Relaxed structures: Pt2S3Se

One point defect at a time was put into Pt2S3Se: Se-on-S antisite (site 3 of 6); Pt vacancy (site 2 of 4); Cu interstitial. The perfect cell has 36 atoms. Its lattice was held, and the atoms relaxed.

Pt2S3Se (P3m1), relaxed in r2SCAN+D3(BJ):
{"group": "P3m1", "cell": {"a": 3.593, "c": 20.548}, "sites": [["Pt", "1c", "2/3", "1/3", 0.0081], ["Pt", "1c", "2/3", "1/3", 0.249], ["Pt", "1c", "2/3", "1/3", 0.4898], ["Pt", "1c", "2/3", "1/3", 0.7489], ["S", "1a", 0, 0, 0.0665], ["S", "1a", 0, 0, 0.3074], ["S", "1b", "1/3", "2/3", 0.1906], ["S", "1b", "1/3", "2/3", 0.4305], ["S", "1b", "1/3", "2/3", 0.6894], ["S", "1b", "1/3", "2/3", 0.9495], ["Se", "1a", 0, 0, 0.5556], ["Se", "1a", 0, 0, 0.8147]]}

Pt2S3Se (P3m1), relaxed in rVV10:
{"group": "P3m1", "cell": {"a": 3.672, "c": 20.305}, "sites": [["Pt", "1c", "2/3", "1/3", 0.2511], ["Pt", "1c", "2/3", "1/3", 0.5089], ["Pt", "1c", "2/3", "1/3", 0.7512], ["Pt", "1c", "2/3", "1/3", 0.9933], ["S", "1a", 0, 0, 0.6912], ["S", "1a", 0, 0, 0.9332], ["S", "1b", "1/3", "2/3", 0.0534], ["S", "1b", "1/3", "2/3", 0.3123], ["S", "1b", "1/3", "2/3", 0.5699], ["S", "1b", "1/3", "2/3", 0.8111], ["Se", "1a", 0, 0, 0.1834], ["Se", "1a", 0, 0, 0.4411]]}

A neutral Se-on-S antisite (site 3 of 6) in Pt2S3Se (P3m1), 36-atom cell, relaxed in r2SCAN+D3(BJ):
{"group": "P31m", "cell": {"a": 6.223, "c": 20.548}, "sites": [["Pt", "3c", 0, 0.3331, 0.5077], ["Pt", "3c", 0, 0.3333, 0.2505], ["Pt", "3c", 0, 0.3333, 0.9931], ["Pt", "3c", 0, 0.337, 0.7536], ["S", "1a", 0, 0, 0.9348], ["S", "2b", "1/3", "2/3", 0.6951], ["S", "2b", "1/3", "2/3", 0.9346], ["S", "3c", 0, 0.666, 0.5671], ["S", "3c", 0, 0.6667, 0.3099], ["S", "3c", 0, 0.6669, 0.0516], ["S", "3c", 0, 0.6706, 0.8122], ["Se", "1a", 0, 0, 0.1847], ["Se", "1a", 0, 0, 0.4418], ["Se", "1a", 0, 0, 0.6883], ["Se", "2b", "1/3", "2/3", 0.1847], ["Se", "2b", "1/3", "2/3", 0.4421]]}

A neutral Se-on-S antisite (site 3 of 6) in Pt2S3Se (P3m1), 36-atom cell, relaxed in rVV10:
{"group": "P31m", "cell": {"a": 6.361, "c": 20.305}, "sites": [["Pt", "3c", 0, 0.6629, 0.2465], ["Pt", "3c", 0, 0.6666, 0.0057], ["Pt", "3c", 0, 0.6667, 0.7493], ["Pt", "3c", 0, 0.667, 0.4934], ["S", "1a", 0, 0, 0.0657], ["S", "2b", "1/3", "2/3", 0.0658], ["S", "2b", "1/3", "2/3", 0.3065], ["S", "3c", 0, 0.3289, 0.1862], ["S", "3c", 0, 0.3331, 0.9457], ["S", "3c", 0, 0.3333, 0.6881], ["S", "3c", 0, 0.3338, 0.4323], ["Se", "1a", 0, 0, 0.3137], ["Se", "1a", 0, 0, 0.5612], ["Se", "1a", 0, 0, 0.817], ["Se", "2b", "1/3", "2/3", 0.5609], ["Se", "2b", "1/3", "2/3", 0.817]]}

A neutral Pt vacancy (site 2 of 4) in Pt2S3Se (P3m1), 36-atom cell, relaxed in r2SCAN+D3(BJ):
{"group": "P31m", "cell": {"a": 6.223, "c": 20.548}, "sites": [["Pt", "1a", 0, 0, 0.0114], ["Pt", "1a", 0, 0, 0.4923], ["Pt", "1a", 0, 0, 0.7473], ["Pt", "2b", "1/3", "2/3", 0.0117], ["Pt", "2b", "1/3", "2/3", 0.2539], ["Pt", "2b", "1/3", "2/3", 0.4908], ["Pt", "2b", "1/3", "2/3", 0.7473], ["S", "3c", 0, 0.3334, 0.8062], ["S", "3c", 0, 0.3346, 0.0705], ["S", "3c", 0, 0.3351, 0.5509], ["S", "3c", 0, 0.3575, 0.3151], ["S", "3c", 0, 0.6666, 0.9525], ["S", "3c", 0, 0.6668, 0.6885], ["Se", "3c", 0, 0.6673, 0.4252], ["Se", "3c", 0, 0.6704, 0.1879]]}

A neutral Pt vacancy (site 2 of 4) in Pt2S3Se (P3m1), 36-atom cell, relaxed in rVV10:
{"group": "P31m", "cell": {"a": 6.361, "c": 20.305}, "sites": [["Pt", "1a", 0, 0, 0.2508], ["Pt", "1a", 0, 0, 0.4998], ["Pt", "1a", 0, 0, 0.9974], ["Pt", "2b", "1/3", "2/3", 0.2509], ["Pt", "2b", "1/3", "2/3", 0.5012], ["Pt", "2b", "1/3", "2/3", 0.7468], ["Pt", "2b", "1/3", "2/3", 0.9971], ["S", "3c", 0, 0.3332, 0.3112], ["S", "3c", 0, 0.3334, 0.0576], ["S", "3c", 0, 0.6408, 0.6837], ["S", "3c", 0, 0.6651, 0.4398], ["S", "3c", 0, 0.6652, 0.9364], ["S", "3c", 0, 0.6667, 0.1905], ["Se", "3c", 0, 0.3287, 0.8152], ["Se", "3c", 0, 0.3329, 0.5694]]}

A neutral Cu interstitial in Pt2S3Se (P3m1), 36-atom cell, relaxed in r2SCAN+D3(BJ):
{"group": "P31m", "cell": {"a": 6.223, "c": 20.548}, "sites": [["Cu", "1a", 0, 0, 0.1161], ["Pt", "1a", 0, 0, 0.26], ["Pt", "1a", 0, 0, 0.5115], ["Pt", "1a", 0, 0, 0.7491], ["Pt", "1a", 0, 0, 0.9824], ["Pt", "2b", "1/3", "2/3", 0.2588], ["Pt", "2b", "1/3", "2/3", 0.5116], ["Pt", "2b", "1/3", "2/3", 0.7491], ["Pt", "2b", "1/3", "2/3", 0.9859], ["S", "3c", 0, 0.3288, 0.0452], ["S", "3c", 0, 0.3331, 0.8074], ["S", "3c", 0, 0.3333, 0.5708], ["S", "3c", 0, 0.3349, 0.3183], ["S", "3c", 0, 0.6628, 0.9265], ["S", "3c", 0, 0.6665, 0.6907], ["Se", "3c", 0, 0.6667, 0.4458], ["Se", "3c", 0, 0.667, 0.1916]]}

A neutral Cu interstitial in Pt2S3Se (P3m1), 36-atom cell, relaxed in rVV10:
{"group": "P31m", "cell": {"a": 6.361, "c": 20.305}, "sites": [["Cu", "1a", 0, 0, 0.8827], ["Pt", "1a", 0, 0, 0.0185], ["Pt", "1a", 0, 0, 0.2519], ["Pt", "1a", 0, 0, 0.4888], ["Pt", "1a", 0, 0, 0.738], ["Pt", "2b", "1/3", "2/3", 0.0151], ["Pt", "2b", "1/3", "2/3", 0.2519], ["Pt", "2b", "1/3", "2/3", 0.4887], ["Pt", "2b", "1/3", "2/3", 0.7386], ["S", "3c", 0, 0.3334, 0.3117], ["S", "3c", 0, 0.3363, 0.0759], ["S", "3c", 0, 0.6662, 0.6778], ["S", "3c", 0, 0.6667, 0.1922], ["S", "3c", 0, 0.6667, 0.4279], ["S", "3c", 0, 0.669, 0.9543], ["Se", "3c", 0, 0.3335, 0.5562], ["Se", "3c", 0, 0.336, 0.8082]]}
